Relaxed structures: CeGaO3

Films of CeGaO3 with (001) faces were cut to different thicknesses. Each has the bulk's composition, and bare surfaces. The in-plane lattice was held at the bulk's, and all atoms relaxed.

CeGaO3 (Pnma), spin-polarized, relaxed in r2SCAN:
{"group": "Pnma", "cell": {"a": 5.516, "b": 7.768, "c": 5.457}, "sites": [["Ce", "4c", 0.03, 0.25, 0.4934], ["Ga", "4a", 0, 0, 0], ["O", "4c", 0.014, 0.75, 0.0739], ["O", "8d", 0.2147, 0.5391, 0.7143]]}

The (001) surface of CeGaO3 (Pnma), 5.4 Å film, spin-polarized, relaxed in PBEsol:
20
Lattice="5.4962 0 0 0 7.772 0 0 0 17.9853" pbc="T T F"
O 1.653 0.176 6.741
O 1.653 3.71 6.741
Ce 2.565 5.829 7.122
O 0.198 5.829 7.31
Ce 2.777 1.943 7.588
Ga 0.147 3.981 7.877
Ga 0.147 7.677 7.877
O 5.295 1.943 8.082
O 3.775 4.146 8.376
O 3.775 7.512 8.376
O 1.027 4.146 9.61
O 1.027 7.512 9.61
O 2.547 1.943 9.904
Ga 2.895 3.981 10.109
Ga 2.895 7.677 10.109
Ce 0.029 1.943 10.398
O 2.946 5.829 10.675
Ce 5.313 5.829 10.864
O 4.402 0.176 11.244
O 4.402 3.71 11.244

The (001) surface of CeGaO3 (Pnma), 8.1 Å film, spin-polarized, relaxed in PBEsol:
30
Lattice="5.4962 0 0 0 7.772 0 0 0 20.6949" pbc="T T F"
O 2.267 0.094 6.711
O 2.267 3.792 6.711
O 0.113 5.829 7.04
Ce 3.352 5.829 7.228
Ce 3.271 1.943 7.492
Ga 0.569 3.948 7.534
Ga 0.569 7.71 7.534
O 0.063 1.943 7.805
O 3.887 4.45 8.88
O 3.887 7.208 8.88
O 1.059 4.165 9.358
O 1.059 7.493 9.358
O 2.777 1.943 9.623
Ga 2.748 0 10.347
Ga 2.748 3.886 10.347
Ce 5.219 5.829 10.326
Ce 0.278 1.943 10.369
O 2.719 5.829 11.072
O 4.437 0.279 11.336
O 4.437 3.607 11.336
O 1.609 0.564 11.815
O 1.609 3.322 11.815
O 5.433 5.829 12.89
Ga 4.927 0.062 13.161
Ga 4.927 3.824 13.161
Ce 2.225 5.829 13.203
Ce 2.144 1.943 13.467
O 5.383 1.943 13.655
O 3.229 3.98 13.984
O 3.229 7.678 13.984
